Crystal record: Y3ScGe8 (C222)

This crystal was modelled from YSi2 (I41/amd) by replacing Si by Ge, then replacing 25% of the Y by Sc in an ordered pattern.

How was it computed?
r2SCAN: meta-GGA DFT, gave the structure
PBEsol: plane-wave DFT, relaxed for itself
MACE-MPA-0: machine-learned potential, relaxed for itself
HISS: hybrid DFT, at the r2SCAN geometry

Computing times, on virtual CPUs of a shared AMD EPYC server
Method | k-points | One run
r2SCAN | 6×6×6 | 3.7 min on 1 CPU
PBEsol | 6×6×6 | 2.3 min on 1 CPU
r2SCAN+SOC | 6×6×6 | 3.7 min on 4 CPUs
HISS | 6×6×6 | 2 min on 12 CPUs
HSE06 | 6×6×6 | 1.8 min on 12 CPUs
MACE-MPA-0 | n/a | under 1 s on 1 CPU
One run is the wall time to compute the 12-atom cell from scratch, at fixed geometry with those k-points, plus any analysis of its bands, orbitals and charges, which differs between methods.

HISS tends to make a metal's bands too wide and its moments too large, so a GGA is often nearer to measurement. HISS is a doubly range-separated hybrid on PBE, with exact exchange only at middle range. The density of states is a broadened average over interpolated bands, and can be 20% or more from the value at the Fermi level itself.

Where are the atoms?
The crystal is orthorhombic (C222). Its primitive cell in fractional coordinates:
a, b, c = 5.533, 5.537, 8.756 Å; α, β, γ = 90°, 108.42°, 90°
Ge 0.9217 0.0004 0.842
Ge 0.4203 0.4996 0.842
Ge 0.5768 0.25 0.6536
Ge 0.0768 0.75 0.6535
Ge 0.4232 0.25 0.3464
Ge 0.9232 0.75 0.3465
Ge 0.5797 0.4996 0.158
Ge 0.0783 0.0004 0.158
Sc 0 0.25 0.5
Y 0.5 0.75 0.5
Y 0 0.5001 0
Y 0.5 0.9999 0

What does the calculation predict?
Method | Formation energy (eV/atom) | Volume per atom (Å³) | Density of states within 0.4 eV of E_F (states/eV per atom)
r2SCAN | −0.512 | 21.21 | 0.36
PBEsol | −0.545 | 20.69 | 0.37
MACE-MPA-0 | −0.465 | 21.44 | n/a
HISS | n/a | n/a | 0.31

It has no band gap in r2SCAN, and the states at the Fermi level are mainly Ge p and Y d. It has none in HISS or HSE06 either.

What is known of its stability?
At 0 K, MACE-MPA-0 finds almost no stiffness against one strain. Its r2SCAN energy of mixing from YGe2 and ScGe2 in the I41/amd structure is +12 meV/atom.